Computed properties of CaAg4P2 (Cmmm)

The starting structure is a calculated one, made by putting other elements into a structure from the Materials Project or the Crystallography Open Database and relaxing it with the learned potential PET-OMat.

VASP relaxed the cell in r2SCAN, with PBE PAW potentials (P, Ca_sv, Ag), a 520 eV cutoff, Gaussian smearing of 0.1 eV. A copy was also relaxed with PBEsol (VASP) and the machine-learned potential PET-MAD-S 1.6.

Computing times, on virtual CPUs of a shared Intel Xeon server
Method | k-points | One run
r2SCAN (VASP) | 10×10×10 | not given
PBEsol (VASP) | 10×10×10 | not given
MS2 (GPAW) | 10×10×10 | 16 min on 8 CPUs
MS-PBEl (VASP) | 10×10×10 | not given
HSE06 (VASP) | 6×6×5 | not given
PET-MAD-S 1.6 | n/a | under 1 s on 1 CPU
One run is the wall time to compute the 7-atom cell from scratch, at fixed geometry with those k-points, plus any analysis of its bands, orbitals and charges, which differs between methods.

The formation energy's elemental references include orthorhombic P. Optical values are for the mean permittivity over polarisations, from direct transitions, broadened by 0.1 eV or more, and lack excitons, local fields and phonons. They have a k-mesh of their own (16×16×16), which can leave them a few per cent off. Free electrons have Gaussian fillings of 0.2 eV here, and an assumed damping of 0.1 eV. In tests on known metals, the reflectance of orange or red light was typically 5 points off, but up to 30 in coloured ones such as copper and gold. In tests on known crystals, the index and extinction at 193 nm were typically 0.1 off, and at times 0.6. The density of states is a broadened average over interpolated bands, and can be 20% or more from the value at the Fermi level itself.

The crystal is orthorhombic (Cmmm). Its primitive cell in extended XYZ format, in Å:
7
Lattice="2.0688 -7.5325 0 2.0688 7.5325 0 0 0 4.1266" pbc="T T T"
P 2.069 -1.107 2.063
P 2.069 1.107 2.063
Ca 0 0 0
Ag 2.069 -2.745 0
Ag 2.069 2.745 0
Ag 2.069 -4.829 2.063
Ag 2.069 4.829 2.063

At 0 K, PET-MAD-S 1.6 finds no imaginary vibration in a supercell of 14 atoms.

Property | r2SCAN | PBEsol | PET-MAD-S 1.6
Formation energy (eV/atom) | −0.346 | −0.343 | −0.357
Volume per atom (Å³) | 18.37 | 17.68 | 18.49
Reflectance at 589 nm (%) | 46.4 | 47.9 | n/a
Refractive index at 589 nm | 2.87 | 2.74 | n/a
Extinction coefficient at 193 nm | 1.64 | 1.58 | n/a
Bulk modulus (GPa) | n/a | n/a | 77
Density of states at E_F (states/eV per atom) | 0.24 | 0.25 | n/a

It has no band gap in r2SCAN, and the states at the Fermi level are mainly Ag d and P p.